Relaxed structures: Ga4As3P

In Ga4As3P, every P atom was replaced by N or Sb. Each began in the structure of Ga4As3P, and the atoms and the lattice relaxed within its symmetry.

Ga4As3P (P-43m), relaxed in RPBE+D3 (GPAW):
{"group": "P-43m", "cell": {"a": 5.684}, "sites": [["As", "3d", 0, 0, 0.5], ["Ga", "4e", 0.2543, 0.2543, 0.2543], ["P", "1b", 0.5, 0.5, 0.5]]}

Ga4As3N (P-43m), relaxed in RPBE+D3 (GPAW):
{"group": "P-43m", "cell": {"a": 5.451}, "sites": [["As", "3d", 0, 0, 0.5], ["Ga", "4e", 0.2774, 0.2774, 0.2774], ["N", "1b", 0.5, 0.5, 0.5]]}

Ga4As3N (P-43m), relaxed in SCAN (VASP):
{"group": "P-43m", "cell": {"a": 5.376}, "sites": [["As", "3d", 0, 0, 0.5], ["Ga", "4e", 0.2778, 0.2778, 0.2778], ["N", "1b", 0.5, 0.5, 0.5]]}

Ga4As3N (P-43m), relaxed in LDA (SIESTA):
{"group": "P-43m", "cell": {"a": 5.35}, "sites": [["As", "3d", 0, 0, 0.5], ["Ga", "4e", 0.2781, 0.2781, 0.2781], ["N", "1b", 0.5, 0.5, 0.5]]}

Ga4SbAs3 (P-43m), relaxed in RPBE+D3 (GPAW):
{"group": "P-43m", "cell": {"a": 5.854}, "sites": [["As", "3d", 0, 0, 0.5], ["Ga", "4e", 0.2422, 0.2422, 0.2422], ["Sb", "1b", 0.5, 0.5, 0.5]]}

Ga4SbAs3 (P-43m), relaxed in LDA (SIESTA):
{"group": "P-43m", "cell": {"a": 5.752}, "sites": [["As", "3d", 0, 0, 0.5], ["Ga", "4e", 0.2418, 0.2418, 0.2418], ["Sb", "1b", 0.5, 0.5, 0.5]]}
